Relaxed structures: SnGeO4

One point defect at a time was put into SnGeO4: O vacancy (next to 3 Ge); O vacancy (next to 2 Ge and 1 Sn); O vacancy (next to 3 Sn). The perfect cell has 24 atoms. Its lattice was held, and the atoms relaxed.

SnGeO4 (Pmn21), relaxed in PBE (GPAW):
{"group": "Pmn2_1", "cell": {"a": 3.082, "b": 9.329, "c": 4.632}, "sites": [["Ge", "2a", 0, 0.3852, 0.9983], ["O", "2a", 0, 0.0324, 0.3044], ["O", "2a", 0, 0.2372, 0.7115], ["O", "2a", 0, 0.524, 0.3038], ["O", "2a", 0, 0.7065, 0.6791], ["Sn", "2a", 0, 0.8641, 0.0029]]}

A neutral O vacancy (next to 3 Ge) in SnGeO4 (Pmn21), 24-atom cell, relaxed in PBE (GPAW):
23
Lattice="-3.0824 0 -4.6315 3.0824 0 -4.6315 0 -9.3287 0" pbc="T T T"
Ge 0 -5.747 -9.236
O 0 -7.14 -7.918
O 0 -2.726 -7.648
O 0 -9.019 -6.074
O -1.615 -6.596 -5.486
O 1.615 -6.596 -5.486
O -1.532 -2.292 -5.543
O 1.532 -2.292 -5.543
Ge 0 -5.656 -4.735
Sn 0 -1.208 -4.693
O -1.544 -0.322 -3.723
O 1.544 -0.322 -3.723
O -1.631 -4.897 -3.626
O 1.631 -4.897 -3.626
O 0 -7.133 -3.384
O 0 -2.697 -3.167
Sn -1.518 -8.035 -2.348
Sn 1.518 -8.035 -2.348
Ge -1.471 -3.558 -2.346
Ge 1.471 -3.558 -2.346
O 0 -9.09 -1.449
O 0 -4.416 -1.409
Sn 0 -1.27 -0.001

A neutral O vacancy (next to 2 Ge and 1 Sn) in SnGeO4 (Pmn21), 24-atom cell, relaxed in PBE (GPAW):
23
Lattice="-3.0824 0 -4.6315 3.0824 0 -4.6315 0 -9.3287 0" pbc="T T T"
O -0.009 -7.142 -7.997
O -0.003 -2.788 -7.798
Ge 1.541 -3.548 -6.914
Sn 1.541 -7.69 -6.576
O 0.015 -9.015 -6.062
O 0.023 -4.515 -6.076
O -1.541 -2.271 -5.629
O 1.541 -2.226 -5.575
O -1.541 -6.578 -5.508
Ge -3.011 -5.724 -4.594
Ge -0.072 -5.724 -4.594
Sn -3.054 -1.233 -4.647
Sn -0.028 -1.233 -4.647
O 1.541 -4.946 -3.82
O -1.541 -4.888 -3.714
O -1.541 -0.343 -3.698
O 1.541 -0.322 -3.736
O 0.009 -7.142 -3.365
O 0.003 -2.788 -3.167
Sn 1.541 -8.108 -2.366
Ge 1.541 -3.601 -2.336
O -0.015 -9.015 -1.431
O -0.023 -4.515 -1.445

A neutral O vacancy (next to 3 Sn) in SnGeO4 (Pmn21), 24-atom cell, relaxed in PBE (GPAW):
23
Lattice="-3.0824 0 -4.6315 3.0824 0 -4.6315 0 -9.3287 0" pbc="T T T"
O 0 -7.07 -8.008
O 0 -2.733 -7.811
Sn -1.463 -8.085 -6.911
Sn 1.463 -8.085 -6.911
Ge -1.516 -3.623 -6.928
Ge 1.516 -3.623 -6.928
O 0 -4.419 -6.012
O -1.514 -2.179 -5.659
O 1.514 -2.179 -5.659
O -1.511 -6.557 -5.46
O 1.511 -6.557 -5.46
Ge 0 -5.77 -4.559
Sn 0 -1.375 -4.551
O -1.524 -0.276 -3.812
O 1.524 -0.276 -3.812
O -1.526 -4.871 -3.711
O 1.526 -4.871 -3.711
O 0 -7.15 -3.229
O 0 -2.754 -3.091
O 0 -9.065 -1.45
O 0 -4.412 -1.374
Sn 0 -1.267 -0.061
Ge 0 -5.721 -0.007
